Crystal record: Y2Sc3N5 (R3m)

Y2Sc3N5 was modelled from Ga2Al3N5 (R3m; itself made from AlN by substitution) by replacing Al by Sc, then replacing Ga by Y.

How was it computed?
Structure relaxed by r2SCAN in a DFT program. Also run on that structure: the hybrid HSE06. Relaxed separately: PBEsol.

Computing times, on virtual CPUs of a shared AMD EPYC server
Method | k-points | One run
r2SCAN | 9×9×9 | 2.1 min on 1 CPU
PBEsol | 9×9×9 | 77 s on 1 CPU
r2SCAN (second run) | 9×9×9 | 67 s on 1 CPU
HSE06 | 5×5×5 | 36 s on 2 CPUs
One run is the wall time to compute the 10-atom cell from scratch, at fixed geometry with those k-points, plus any analysis of its bands, orbitals and charges, which differs between methods.

Where are the atoms?
The crystal is trigonal (R3m). Its primitive cell in JSON:
{"lattice_angstrom": [[3.5582, 0.0, 0.0], [-1.7791, -3.0815, 0.0], [0.0, 2.0543, -14.5391]], "species": ["N", "N", "N", "N", "N", "Sc", "Sc", "Sc", "Y", "Y"], "fractional": [[0.3518, 0.7037, 0.0555], [0.7484, 0.4969, 0.2453], [0.1538, 0.3076, 0.4613], [0.5498, 0.0996, 0.6494], [0.9465, 0.8929, 0.8394], [0.3997, 0.7994, 0.1991], [0.2016, 0.4032, 0.6049], [0.5979, 0.1957, 0.7936], [0.9993, 0.9985, 0.9978], [0.8012, 0.6024, 0.4037]]}

What does the calculation predict?
Band gap (eV): r2SCAN gives 2.64, HSE06 gives 3.38, PBEsol gives 2.20
Formation energy (eV/atom): r2SCAN gives −1.746, PBEsol gives −1.598
Volume per atom (Å³): r2SCAN gives 15.94, PBEsol gives 15.61
Mean static permittivity: r2SCAN gives 12.7, PBEsol gives 13.4
Harmonic-mean electron mass (m_e): PBEsol gives 0.889

In r2SCAN the gap is nearly direct; the valence edge is mainly N p; the conduction edge is mainly Sc d and Y d.

What is known of its stability?
At 0 K, r2SCAN finds no imaginary vibration at the zone centre.